Relaxed structures: InGaB2As3Sb

In InGaB2As3Sb, every As atom was replaced by N or P. Each began in the structure of InGaB2As3Sb, and the atoms and the lattice relaxed within its symmetry.

InGaB2As3Sb (Cm), relaxed in HSEsol (our DFT code):
{"group": "Cm", "cell": {"a": 12.61, "b": 3.745, "c": 6.748, "beta": 99.04}, "sites": [["As", "2a", 0.0029, 0.5, 0.4504], ["As", "2a", 0.2775, 0, 0.792], ["As", "2a", 0.4877, 0.5, 0.0253], ["B", "2a", 0.0471, 0.5, 0.1707], ["B", "2a", 0.3214, 0.5, 0.9502], ["Ga", "2a", 0.313, 0, 0.4486], ["In", "2a", 0.07, 0, 0.6939], ["Sb", "2a", 0.2305, 0.5, 0.2189]]}

InGaB2As3Sb (Cm), relaxed in LDA (CP2K):
{"group": "Cm", "cell": {"a": 12.579, "b": 3.732, "c": 6.747, "beta": 99.04}, "sites": [["As", "2a", 0.0026, 0.5, 0.4484], ["As", "2a", 0.2783, 0, 0.7935], ["As", "2a", 0.4876, 0.5, 0.0259], ["B", "2a", 0.0468, 0.5, 0.1698], ["B", "2a", 0.3216, 0.5, 0.9507], ["Ga", "2a", 0.3127, 0, 0.4497], ["In", "2a", 0.0702, 0, 0.6944], ["Sb", "2a", 0.2302, 0.5, 0.2177]]}

InGaB2N3Sb (Cm), unstable to distortion according to a learned potential, relaxed in PBEsol (our DFT code):
{"group": "Cm", "cell": {"a": 14.29, "b": 2.677, "c": 7.183, "beta": 112.44}, "sites": [["B", "2a", 0.3969, 0.5, 0.8801], ["B", "2a", 0.4356, 0, 0.2029], ["Ga", "2a", 0.3572, 0, 0.5024], ["In", "2a", 0.1067, 0, 0.606], ["N", "2a", 0.3865, 0, 0.7819], ["N", "2a", 0.422, 0.5, 0.097], ["N", "2a", 0.4656, 0, 0.4193], ["Sb", "2a", 0.1795, 0.5, 0.2604]]}

InGaB2N3Sb (Cm), unstable to distortion according to a learned potential, relaxed in HSEsol (our DFT code):
{"group": "Cm", "cell": {"a": 14.307, "b": 2.677, "c": 7.158, "beta": 111.06}, "sites": [["B", "2a", 0.3981, 0.5, 0.8836], ["B", "2a", 0.4348, 0, 0.2031], ["Ga", "2a", 0.3609, 0, 0.5099], ["In", "2a", 0.0949, 0, 0.5843], ["N", "2a", 0.3885, 0, 0.7855], ["N", "2a", 0.4218, 0.5, 0.098], ["N", "2a", 0.4645, 0, 0.4173], ["Sb", "2a", 0.1865, 0.5, 0.2683]]}

InGaB2N3Sb (Cm), unstable to distortion according to a learned potential, relaxed in HSE06 (our DFT code):
{"group": "Cm", "cell": {"a": 14.594, "b": 2.691, "c": 7.187, "beta": 109.76}, "sites": [["B", "2a", 0.3986, 0.5, 0.8845], ["B", "2a", 0.4349, 0, 0.2019], ["Ga", "2a", 0.3613, 0, 0.5117], ["In", "2a", 0.0902, 0, 0.5803], ["N", "2a", 0.3887, 0, 0.7866], ["N", "2a", 0.4226, 0.5, 0.0975], ["N", "2a", 0.463, 0, 0.4141], ["Sb", "2a", 0.1908, 0.5, 0.2734]]}

InGaB2P3Sb (Cm), relaxed in PBEsol (our DFT code):
{"group": "Cm", "cell": {"a": 12.427, "b": 3.525, "c": 6.637, "beta": 99.67}, "sites": [["B", "2a", 0.0376, 0.5, 0.1699], ["B", "2a", 0.3253, 0.5, 0.9411], ["Ga", "2a", 0.3201, 0, 0.4636], ["In", "2a", 0.0729, 0, 0.7015], ["P", "2a", 0.003, 0.5, 0.4458], ["P", "2a", 0.2804, 0, 0.7932], ["P", "2a", 0.4841, 0.5, 0.0259], ["Sb", "2a", 0.2266, 0.5, 0.209]]}

InGaB2P3Sb (Cm), relaxed in HSEsol (our DFT code):
{"group": "Cm", "cell": {"a": 12.288, "b": 3.589, "c": 6.554, "beta": 99.25}, "sites": [["B", "2a", 0.0399, 0.5, 0.1687], ["B", "2a", 0.324, 0.5, 0.9431], ["Ga", "2a", 0.3177, 0, 0.4601], ["In", "2a", 0.0721, 0, 0.6957], ["P", "2a", 0.0032, 0.5, 0.4478], ["P", "2a", 0.2793, 0, 0.7938], ["P", "2a", 0.4852, 0.5, 0.0245], ["Sb", "2a", 0.2287, 0.5, 0.2162]]}

InGaB2P3Sb (Cm), relaxed in HSE06 (our DFT code):
{"group": "Cm", "cell": {"a": 12.366, "b": 3.618, "c": 6.598, "beta": 99.2}, "sites": [["B", "2a", 0.0399, 0.5, 0.1694], ["B", "2a", 0.3242, 0.5, 0.9433], ["Ga", "2a", 0.3176, 0, 0.4595], ["In", "2a", 0.072, 0, 0.6953], ["P", "2a", 0.0032, 0.5, 0.4477], ["P", "2a", 0.2794, 0, 0.7938], ["P", "2a", 0.485, 0.5, 0.0247], ["Sb", "2a", 0.2287, 0.5, 0.2163]]}

InGaB2P3Sb (Cm), relaxed in LDA (CP2K):
{"group": "Cm", "cell": {"a": 12.342, "b": 3.513, "c": 6.589, "beta": 99.65}, "sites": [["B", "2a", 0.038, 0.5, 0.1701], ["B", "2a", 0.3251, 0.5, 0.9411], ["Ga", "2a", 0.3196, 0, 0.4628], ["In", "2a", 0.0728, 0, 0.7009], ["P", "2a", 0.0029, 0.5, 0.4459], ["P", "2a", 0.2802, 0, 0.7929], ["P", "2a", 0.4842, 0.5, 0.0259], ["Sb", "2a", 0.2271, 0.5, 0.2103]]}

InGaB2P3Sb (Cm), held on the lattice of InGaB2As3Sb, relaxed in r2SCAN (our DFT code):
{"group": "Cm", "cell": {"a": 12.728, "b": 3.789, "c": 6.811, "beta": 99.05}, "sites": [["B", "2a", 0.04, 0.5, 0.1754], ["B", "2a", 0.3251, 0.5, 0.9433], ["Ga", "2a", 0.3169, 0, 0.4555], ["In", "2a", 0.0711, 0, 0.6918], ["P", "2a", 0.0025, 0.5, 0.4503], ["P", "2a", 0.279, 0, 0.7901], ["P", "2a", 0.4848, 0.5, 0.025], ["Sb", "2a", 0.2305, 0.5, 0.2186]]}

InGaB2P3Sb (Cm), held on the lattice of InGaB2As3Sb, relaxed in PBEsol (our DFT code):
{"group": "Cm", "cell": {"a": 12.668, "b": 3.747, "c": 6.805, "beta": 99.0}, "sites": [["B", "2a", 0.0387, 0.5, 0.1721], ["B", "2a", 0.3252, 0.5, 0.9425], ["Ga", "2a", 0.3176, 0, 0.4589], ["In", "2a", 0.0716, 0, 0.6932], ["P", "2a", 0.003, 0.5, 0.4479], ["P", "2a", 0.2801, 0, 0.7941], ["P", "2a", 0.4847, 0.5, 0.0261], ["Sb", "2a", 0.2291, 0.5, 0.2152]]}

InGaB2P3Sb (Cm), held on the lattice of InGaB2As3Sb, relaxed in HSEsol (our DFT code):
{"group": "Cm", "cell": {"a": 12.61, "b": 3.745, "c": 6.748, "beta": 99.05}, "sites": [["B", "2a", 0.041, 0.5, 0.174], ["B", "2a", 0.3245, 0.5, 0.9438], ["Ga", "2a", 0.3164, 0, 0.455], ["In", "2a", 0.071, 0, 0.692], ["P", "2a", 0.003, 0.5, 0.4506], ["P", "2a", 0.2786, 0, 0.7911], ["P", "2a", 0.4852, 0.5, 0.0249], ["Sb", "2a", 0.2304, 0.5, 0.2186]]}

InGaB2P3Sb (Cm), held on the lattice of InGaB2As3Sb, relaxed in HSE06 (our DFT code):
{"group": "Cm", "cell": {"a": 12.703, "b": 3.777, "c": 6.801, "beta": 99.02}, "sites": [["B", "2a", 0.0409, 0.5, 0.1749], ["B", "2a", 0.3247, 0.5, 0.9442], ["Ga", "2a", 0.3164, 0, 0.4545], ["In", "2a", 0.071, 0, 0.6915], ["P", "2a", 0.003, 0.5, 0.4503], ["P", "2a", 0.2787, 0, 0.7911], ["P", "2a", 0.485, 0.5, 0.0251], ["Sb", "2a", 0.2303, 0.5, 0.2184]]}
